Relaxed structures: HfSn4SSe9

The amount of Al in a sheet of HfSn4SSe9 was varied, by putting it in place of one Sn atom (site 2 of 4) in cells of 30 and 15 atoms. In each cell the atoms and the in-plane lattice relaxed.

A sheet of HfSn4SSe9, relaxed in r2SCAN:
15
Lattice="16.644 -0.0075 0 -0.4334 3.781 0 0 0 16.2632" pbc="T T F"
Se 4.432 0.508 6.502
Se 0.842 2.012 6.48
Se 7.492 2.774 6.605
Se 13.926 3.512 6.575
S 10.93 1.253 6.823
Sn 3.075 2.268 8.035
Hf 6.595 0.756 8.142
Sn 16.189 3.771 8.069
Sn 13.112 1.503 8.201
Sn 9.653 3.022 8.245
Se 2.21 0.253 9.614
Se 15.369 1.762 9.691
Se 5.279 2.52 9.664
Se 8.727 1 9.785
Se 11.854 3.274 9.808

A sheet of HfSn4SSe9, relaxed in PBEsol:
15
Lattice="16.4842 -0.0078 0 -0.4293 3.7453 0 0 0 16.2632" pbc="T T F"
Se 4.414 0.506 6.484
Se 0.834 1.993 6.453
Se 7.4 2.745 6.604
Se 13.786 3.477 6.56
S 10.815 1.24 6.817
Sn 3.052 2.247 8.016
Sn 16.036 3.735 8.057
Hf 6.531 0.749 8.16
Sn 12.986 1.489 8.205
Sn 9.551 2.992 8.253
Se 2.196 0.252 9.611
Se 15.231 1.746 9.699
Se 5.231 2.497 9.685
Se 8.633 0.99 9.809
Se 11.742 3.243 9.825

A sheet of HfSn4SSe9, relaxed in r2SCAN+rVV10:
15
Lattice="16.5589 -0.0076 0 -0.4312 3.7619 0 0 0 16.2632" pbc="T T F"
Se 4.408 0.505 6.496
Se 0.837 2.002 6.48
Se 7.452 2.76 6.596
Se 13.856 3.494 6.575
S 10.874 1.246 6.817
Sn 3.061 2.256 8.036
Hf 6.56 0.752 8.137
Sn 16.107 3.752 8.073
Sn 13.046 1.495 8.204
Sn 9.603 3.006 8.242
Se 2.201 0.252 9.619
Se 15.291 1.753 9.699
Se 5.253 2.508 9.667
Se 8.68 0.995 9.786
Se 11.792 3.257 9.812

Al substituting for Sn (site 2 of 4) in a sheet of HfSn4SSe9, 12.5% Al, spin-polarized, relaxed in r2SCAN:
30
Lattice="16.653 0.027 0 -0.8516 7.4239 0 0 0 16.2632" pbc="T T F"
Se 4.418 0.501 6.48
Se 0.838 1.976 6.465
Se 3.998 4.225 6.484
Se 0.384 5.683 6.487
Se 7.539 2.737 6.555
Se 13.898 3.406 6.631
Se 7.12 6.458 6.558
Se 13.456 7.258 6.631
S 10.532 4.967 6.833
S 11.052 1.269 6.88
Sn 3.05 2.231 8.035
Sn 2.605 5.938 8.041
Sn 16.559 0.041 8.08
Hf 6.615 0.754 8.064
Sn 16.138 3.704 8.081
Hf 6.202 4.467 8.071
Al 13.107 1.503 8.21
Sn 12.716 5.219 8.231
Sn 9.769 2.981 8.281
Sn 9.34 6.732 8.277
Se 2.185 0.26 9.621
Se 5.301 2.486 9.633
Se 1.76 3.954 9.623
Se 4.866 6.194 9.628
Se 15.268 1.745 9.683
Se 14.96 5.471 9.743
Se 8.704 0.995 9.773
Se 11.933 3.179 9.821
Se 8.295 4.712 9.761
Se 11.491 7.031 9.819

Al substituting for Sn (site 2 of 4) in a sheet of HfSn4SSe9, 12.5% Al, spin-polarized, relaxed in PBEsol:
30
Lattice="16.5102 0.0303 0 -0.8427 7.3442 0 0 0 16.2632" pbc="T T F"
Se 0.83 1.955 6.436
Se 4.394 0.493 6.46
Se 7.463 2.704 6.545
Se 3.979 4.192 6.464
Se 0.377 5.623 6.461
Se 13.767 3.367 6.611
Se 7.064 6.385 6.557
Se 13.322 7.193 6.611
S 10.432 4.911 6.842
S 10.954 1.266 6.887
Sn 3.025 2.209 8.013
Sn 2.574 5.876 8.029
Sn 16.41 0.046 8.068
Hf 6.555 0.742 8.054
Sn 15.997 3.665 8.069
Hf 6.147 4.411 8.064
Al 13.004 1.495 8.21
Sn 12.62 5.168 8.228
Sn 9.693 2.954 8.325
Sn 9.272 6.665 8.309
Se 2.163 0.265 9.62
Se 5.272 2.457 9.646
Se 1.746 3.907 9.622
Se 4.828 6.125 9.633
Se 15.133 1.728 9.691
Se 14.847 5.416 9.749
Se 8.603 0.979 9.796
Se 11.857 3.145 9.849
Se 8.198 4.667 9.786
Se 11.418 6.969 9.843

Al substituting for Sn (site 2 of 4) in a sheet of HfSn4SSe9, 12.5% Al, spin-polarized, relaxed in r2SCAN+rVV10:
30
Lattice="16.5665 0.0261 0 -0.8475 7.3883 0 0 0 16.2632" pbc="T T F"
Se 4.401 0.499 6.481
Se 0.838 1.967 6.458
Se 3.982 4.207 6.483
Se 0.385 5.656 6.48
Se 7.499 2.723 6.558
Se 13.826 3.389 6.62
Se 7.082 6.426 6.562
Se 13.385 7.223 6.621
S 10.474 4.942 6.825
S 10.992 1.263 6.873
Sn 3.034 2.22 8.035
Sn 2.59 5.91 8.042
Sn 16.474 0.04 8.074
Hf 6.581 0.75 8.078
Sn 16.055 3.686 8.075
Hf 6.167 4.446 8.083
Al 13.039 1.496 8.204
Sn 12.651 5.193 8.225
Sn 9.715 2.966 8.279
Sn 9.288 6.698 8.275
Se 2.171 0.259 9.624
Se 5.27 2.473 9.647
Se 1.748 3.934 9.625
Se 4.836 6.164 9.642
Se 15.188 1.736 9.68
Se 14.884 5.444 9.74
Se 8.661 0.99 9.784
Se 11.872 3.163 9.819
Se 8.253 4.69 9.77
Se 11.433 6.997 9.817

Al substituting for Sn (site 2 of 4) in a sheet of HfSn4SSe9, 25% Al, relaxed in r2SCAN:
15
Lattice="16.5453 0.0434 0 -0.4193 3.6582 0 0 0 16.2632" pbc="T T F"
Se 4.402 0.505 6.411
Se 0.796 1.944 6.402
Se 7.557 2.719 6.531
Se 13.736 3.428 6.659
S 11.008 1.262 6.981
Hf 6.601 0.757 7.994
Sn 3.005 2.198 7.964
Sn 15.983 3.685 8.014
Al 13.029 1.493 8.301
Sn 9.792 2.976 8.427
Se 2.139 0.245 9.566
Se 5.245 2.454 9.582
Se 15.171 1.739 9.688
Se 8.608 0.987 9.809
Se 11.934 3.221 9.912

Al substituting for Sn (site 2 of 4) in a sheet of HfSn4SSe9, 25% Al, relaxed in PBEsol:
15
Lattice="16.3784 0.0472 0 -0.4141 3.6128 0 0 0 16.2632" pbc="T T F"
Se 4.312 0.494 6.311
Se 0.749 1.916 6.435
Se 7.528 2.693 6.389
Se 13.582 3.387 6.747
S 10.924 1.252 7.032
Hf 6.537 0.749 7.785
Sn 2.99 2.173 7.933
Sn 15.829 3.644 8.104
Al 12.907 1.479 8.401
Sn 9.71 2.943 8.494
Se 5.247 2.432 9.458
Se 2.157 0.247 9.589
Se 8.405 0.963 9.744
Se 15.021 1.722 9.802
Se 11.816 3.184 10.016

Al substituting for Sn (site 2 of 4) in a sheet of HfSn4SSe9, 25% Al, relaxed in r2SCAN+rVV10:
15
Lattice="16.4561 0.0417 0 -0.4174 3.6413 0 0 0 16.2632" pbc="T T F"
Se 4.385 0.503 6.412
Se 0.796 1.936 6.401
Se 7.519 2.706 6.535
Se 13.665 3.411 6.651
S 10.947 1.255 6.965
Hf 6.565 0.753 8.009
Sn 2.991 2.187 7.968
Sn 15.899 3.667 8.016
Al 12.956 1.485 8.293
Sn 9.729 2.96 8.412
Se 2.127 0.244 9.572
Se 5.214 2.442 9.595
Se 15.087 1.729 9.69
Se 8.563 0.982 9.818
Se 11.866 3.205 9.903
